Relaxed structures: HfAs2

In HfAs2, every As atom was replaced by Sb or Bi. Each began in the structure of HfAs2, and the atoms and the lattice relaxed within its symmetry.

HfAs2 (Pnma), relaxed in r2SCAN (VASP):
{"group": "Pnma", "cell": {"a": 6.796, "b": 3.689, "c": 8.961}, "sites": [["As", "4c", 0.0813, 0.25, 0.1478], ["As", "4c", 0.1185, 0.25, 0.5425], ["Hf", "4c", 0.2264, 0.25, 0.8383]]}

HfAs2 (Pnma), relaxed in PBEsol (VASP):
{"group": "Pnma", "cell": {"a": 6.743, "b": 3.655, "c": 8.904}, "sites": [["As", "4c", 0.0794, 0.25, 0.146], ["As", "4c", 0.1214, 0.25, 0.5428], ["Hf", "4c", 0.2297, 0.25, 0.8374]]}

HfAs2 (Pnma), relaxed in OFR2 (VASP):
{"group": "Pnma", "cell": {"a": 6.765, "b": 3.67, "c": 8.909}, "sites": [["As", "4c", 0.0801, 0.25, 0.1476], ["As", "4c", 0.1197, 0.25, 0.5428], ["Hf", "4c", 0.2275, 0.25, 0.8383]]}

HfSb2 (Pnma), relaxed in PBEsol (VASP):
{"group": "Pnma", "cell": {"a": 7.402, "b": 3.96, "c": 9.478}, "sites": [["Hf", "4c", 0.2418, 0.25, 0.839], ["Sb", "4c", 0.0632, 0.25, 0.1472], ["Sb", "4c", 0.1322, 0.25, 0.547]]}

HfSb2 (Pnma), relaxed in OFR2 (VASP):
{"group": "Pnma", "cell": {"a": 7.406, "b": 3.984, "c": 9.485}, "sites": [["Hf", "4c", 0.2396, 0.25, 0.8396], ["Sb", "4c", 0.0655, 0.25, 0.1479], ["Sb", "4c", 0.1311, 0.25, 0.5465]]}

HfBi2 (Pnma), relaxed in r2SCAN (VASP):
{"group": "Pnma", "cell": {"a": 7.743, "b": 4.162, "c": 9.876}, "sites": [["Bi", "4c", 0.0597, 0.25, 0.1536], ["Bi", "4c", 0.1349, 0.25, 0.5481], ["Hf", "4c", 0.2415, 0.25, 0.8413]]}

HfBi2 (Pnma), relaxed in PBEsol (VASP):
{"group": "Pnma", "cell": {"a": 7.682, "b": 4.109, "c": 9.795}, "sites": [["Bi", "4c", 0.0565, 0.25, 0.1537], ["Bi", "4c", 0.1362, 0.25, 0.549], ["Hf", "4c", 0.2443, 0.25, 0.8409]]}

HfBi2 (Pnma), relaxed in OFR2 (VASP):
{"group": "Pnma", "cell": {"a": 7.682, "b": 4.123, "c": 9.782}, "sites": [["Bi", "4c", 0.0589, 0.25, 0.1535], ["Bi", "4c", 0.1352, 0.25, 0.5486], ["Hf", "4c", 0.242, 0.25, 0.8416]]}
